Relaxed structures: MgAl2O4

The amount of Na in MgAl2O4 was varied, by putting it in place of one Al atom in cells of 42, 28 and 14 atoms. In each cell the atoms and the lattice relaxed.

Na substituting for Al in MgAl2O4 (Cmcm), 8.33% Na, spin-polarized, relaxed in r2SCAN:
42
Lattice="4.1935 4.6352 0.0023 -4.1935 4.6352 0.0023 0 0.0048 9.4385" pbc="T T T"
O 1.398 4.606 0.017
Al -0.038 3.358 0.641
Al 2.833 3.358 0.641
Na -2.796 3.494 0.86
O -1.296 2.012 1.017
O 1.398 2.106 1.016
O -0.102 6.647 1.019
Mg 1.398 5.62 2.125
O -0.034 4.168 2.34
O 2.83 4.168 2.34
Mg -0.048 1.112 2.359
Mg -1.35 5.747 2.361
O -2.796 4.444 2.71
O -1.404 2.177 3.703
O 1.398 2.175 3.705
O 0.006 6.812 3.705
Al 0.002 3.427 4.036
Al 2.794 3.427 4.036
Al -2.796 3.365 4.143
O 1.398 4.65 4.702
O -1.377 4.649 4.778
O 4.173 4.649 4.778
Al -2.796 5.9 5.424
Al -0.005 5.893 5.414
Al 2.801 5.893 5.414
O 0.004 2.507 5.754
O -1.402 7.142 5.757
O 1.398 7.123 5.8
Mg 1.398 3.581 7.086
O -2.796 5.071 7.061
O 0.034 5.091 7.051
O 2.761 5.091 7.051
Mg -1.366 3.65 7.186
Mg -0.032 8.285 7.188
O 1.398 6.999 8.255
O 0.014 2.486 8.363
O -1.412 7.121 8.365
Al -2.796 5.829 8.753
Al -0.029 5.843 8.759
Al 2.825 5.843 8.759
O -1.307 4.631 9.277
O 4.102 4.631 9.277

Na substituting for Al in MgAl2O4 (Cmcm), 8.33% Na, spin-polarized, relaxed in PBEsol:
42
Lattice="4.1879 4.6455 0.0082 -4.1879 4.6455 0.0082 0 0.0168 9.4771" pbc="T T T"
O 1.396 4.62 0.025
Al -0.034 3.379 0.655
Al 2.826 3.379 0.655
Na -2.792 3.478 0.815
O -1.271 2.014 1.043
O 1.396 2.123 1.026
O -0.125 6.659 1.052
Mg 1.396 5.683 2.187
Mg -0.016 1.104 2.389
O -0.022 4.186 2.363
O 2.814 4.186 2.363
Mg -1.38 5.75 2.397
O -2.792 4.404 2.676
O -1.393 2.175 3.712
O 1.396 2.196 3.725
O -0.003 6.821 3.721
Al -2.792 3.39 4.129
Al 0.002 3.437 4.066
Al 2.79 3.437 4.066
O 1.396 4.668 4.731
O -1.368 4.665 4.81
O 4.16 4.665 4.81
Al -2.792 5.909 5.443
Al 0.001 5.911 5.436
Al 2.791 5.911 5.436
O 0.002 2.514 5.788
O -1.398 7.16 5.796
O 1.396 7.156 5.801
Mg 1.396 3.586 7.116
O -2.792 5.096 7.105
O 0.031 5.103 7.083
O 2.761 5.103 7.083
Mg -1.382 3.635 7.204
Mg -0.014 8.28 7.212
O 1.396 7.041 8.308
O 0.013 2.51 8.4
O -1.409 7.156 8.409
Al -2.792 5.856 8.809
Al -0.002 5.89 8.796
Al 2.794 5.89 8.796
O -1.292 4.674 9.332
O 4.084 4.674 9.332

Na substituting for Al in MgAl2O4 (Cmcm), 12.5% Na, spin-polarized, relaxed in r2SCAN:
28
Lattice="-1.3703 4.6729 -0.0056 5.6213 0.0419 0.0699 -2.9295 -0.0455 -9.4853" pbc="T T T"
Al -0.142 3.342 -8.843
Na -2.924 3.463 -8.637
O -1.452 1.943 -8.459
O 1.149 2.048 -8.426
Mg 2.592 1.016 -7.458
O -0.154 4.203 -7.134
Mg -0.127 1.13 -7.033
O -2.966 4.427 -6.733
O -1.365 2.238 -5.695
O 1.373 2.207 -5.703
Al -0.016 3.491 -5.43
Al 2.796 3.366 -5.245
O 0.038 0.03 -4.665
O 2.796 0.012 -4.693
Al -1.391 1.255 -4.04
Al 1.381 1.281 -3.977
O -0.009 2.507 -3.6
O 2.789 2.505 -3.623
O 1.421 0.422 -2.362
O 4.219 0.466 -2.373
Mg -1.378 3.669 -2.33
Mg 1.48 3.683 -2.144
O 0.019 2.4 -1.226
O 2.827 2.508 -1.054
Al 1.444 1.155 -0.652
Al 4.18 1.242 -0.657
O 1.521 4.648 -0.17
O 5.511 0.105 -0.007

Na substituting for Al in MgAl2O4 (Cmcm), 12.5% Na, spin-polarized, relaxed in PBEsol:
28
Lattice="-1.3999 4.675 0.0174 5.5997 0.0001 -0.0036 -2.7937 -0.0338 -9.5135" pbc="T T T"
Al 0.007 3.367 -8.896
Na -2.764 3.47 -8.685
O -1.27 1.954 -8.496
O 1.28 2.023 -8.476
Mg 2.76 1.019 -7.414
O -0.044 4.188 -7.155
Mg -0.006 1.088 -7.059
O -2.849 4.399 -6.799
O 1.383 2.172 -5.767
O -1.38 2.213 -5.749
Al 0.006 3.458 -5.434
Al 2.791 3.383 -5.344
O 0.043 0.006 -4.702
O 2.775 -0.012 -4.693
Al -1.396 1.243 -4.079
Al 1.401 1.249 -4.033
O 0.002 2.495 -3.681
O 2.802 2.493 -3.689
O 1.403 0.417 -2.382
O 4.223 0.439 -2.445
Mg -1.399 3.615 -2.357
Mg 1.427 3.64 -2.221
O 0.024 2.399 -1.203
O 2.821 2.498 -1.099
Al 1.426 1.167 -0.672
Al 4.201 1.233 -0.722
O 1.511 4.654 -0.197
O 5.503 0.068 -0.051

Na substituting for Al in MgAl2O4 (Cmcm), 25% Na, spin-polarized, relaxed in r2SCAN:
14
Lattice="-2.7659 0 0 -1.3829 4.7164 0.0026 0 -0.0055 -9.921" pbc="T T T"
Na -2.766 3.545 -9.149
O -1.383 1.712 -8.89
Mg -2.766 1.102 -7.316
O -2.766 4.329 -7.107
O -1.383 2.194 -5.989
Al -2.766 3.439 -5.547
O -1.383 4.696 -4.819
Al -1.383 1.242 -4.229
O -2.766 2.499 -3.896
O -1.383 0.454 -2.549
Mg -1.383 3.642 -2.495
O -2.766 2.558 -1.294
Al -1.383 1.355 -0.87
O -2.766 0.213 -0.317

Na substituting for Al in MgAl2O4 (Cmcm), 25% Na, spin-polarized, relaxed in PBEsol:
14
Lattice="-2.7782 0 0 -1.3891 4.7309 -0.0049 0 0.0103 -9.8995" pbc="T T T"
Na -2.778 3.565 -9.135
O -1.389 1.721 -8.865
Mg -2.778 1.11 -7.325
O -2.778 4.361 -7.1
O -1.389 2.217 -5.98
Al -2.778 3.47 -5.542
O -1.389 4.733 -4.822
Al -1.389 1.27 -4.23
O -2.778 2.529 -3.884
O -1.389 0.467 -2.557
Mg -1.389 3.67 -2.448
O -2.778 2.554 -1.297
Al -1.389 1.332 -0.852
O -2.778 0.184 -0.343
